Relaxed structures: Hf3TiO8

In Hf3TiO8, every Ti atom was replaced by V, Ge, Zr or Sn. Each began in the structure of Hf3TiO8, and the atoms and the lattice relaxed within its symmetry.

Hf3SnO8 (Cmmm), unstable to distortion according to a learned potential, relaxed in PBEsol (VASP):
{"group": "Cmmm", "cell": {"a": 7.173, "b": 10.078, "c": 3.539}, "sites": [["Hf", "2c", 0, 0.5, 0.5], ["Hf", "4e", 0.25, 0.25, 0], ["O", "4i", 0, 0.1258, 0], ["O", "4i", 0, 0.3741, 0], ["O", "8q", 0.249, 0.3749, 0.5], ["Sn", "2d", 0, 0, 0.5]]}
